Computed properties of Th2Tl2Au2Se5S (Amm2)

Th2Tl2Au2Se5S was modelled from ThTlCuSe3 (Cmcm) by replacing Cu by Au, then replacing 16.7% of the Se by S in an ordered pattern.

We optimised the atoms and lattice with plane-wave PBEsol in VASP, keeping the symmetry. We then ran the hybrid HSE06 (VASP), r2SCAN (VASP) and the hybrid PBE0 (VASP) on the result.

Computing times, on virtual CPUs of a shared Intel Xeon server
Method | k-points | One run
PBEsol (VASP) | 6×6×2 | 4 min on 2 CPUs
r2SCAN (VASP) | 6×6×2 | 9.3 min on 2 CPUs
PBE0 (VASP) | 3×3×1 | 4.2 min on 6 CPUs
HSE06 (VASP) | 3×3×1 | 5.2 min on 6 CPUs
One run is the wall time to compute the 12-atom cell from scratch, at fixed geometry with those k-points, plus any analysis of its bands, orbitals and charges, which differs between methods.

Spin-orbit coupling is left out of the properties listed below, though the crystal holds Th and Tl. The formation energy's elemental references include the S8 molecule. Optical values are for the mean permittivity over polarisations, from direct transitions, broadened by 0.1 eV or more, and lack excitons, local fields and phonons. They have a k-mesh of their own (8×8×4), which can leave them a few per cent off. For HSE06 and PBE0 they come from the transitions of PBEsol, all moved by the difference between the direct gaps, which can jump by a few tenths of an eV where that gap changes its k-point or its bands. The onset of absorption is not the band gap. In tests on known crystals, it was typically 23% too low in PBEsol and 8% too low in r2SCAN, but 9% too high with the hybrid HSE06. In tests on transparent crystals, the index at 589 nm was typically 11% too high in PBEsol and 6% too high in r2SCAN, and 3 or 4% off with the hybrid HSE06. In tests on known crystals, the index and extinction at 193 nm were typically 0.1 off, and at times 0.6. A method whose gap is too narrow can find absorption in a crystal that is really transparent at that wavelength. PBE0 is a global hybrid on PBE. PBE0 typically makes a semiconductor's gap 0.5 eV too wide.

The crystal is orthorhombic, Amm2 (No. 38), with a = 10.622 Å, b = 4.174 Å, c = 14.210 Å. Its sites are Au 2b (1/2, 0, 0.5342), 2a (0, 0, 0.4610); S 2b (1/2, 0, 0.9294); Se 2a (0, 0, 0.0767), 4c (0.2028, 0, 0.3595), 4c (0.3008, 0, 0.6380); Tl 2b (1/2, 0, 0.2528), 2a (0, 0, 0.7540); Th 4c (0.2540, 0, 0.9984).

Property | PBEsol | HSE06 | r2SCAN | PBE0
Band gap (eV) | 1.44 | 2.13 | 1.80 | 2.75
Formation energy (eV/atom) | −1.009 | n/a | n/a | n/a
Volume per atom (Å³) | 26.25 | n/a | n/a | n/a
Onset of strong absorption (10 per μm), in eV | 2.14 | 2.95 | 2.49 | 3.50
Reflectance at 589 nm (%) | 38.7 | 29.6 | 32.3 | 26.2
Refractive index at 589 nm | 4.25 | 3.39 | 3.63 | 3.09
Extinction coefficient at 193 nm | 1.88 | 2.01 | 1.74 | 2.20
Harmonic-mean electron mass (m_e) | 0.336 | n/a | 0.369 | n/a

In PBEsol the gap is indirect.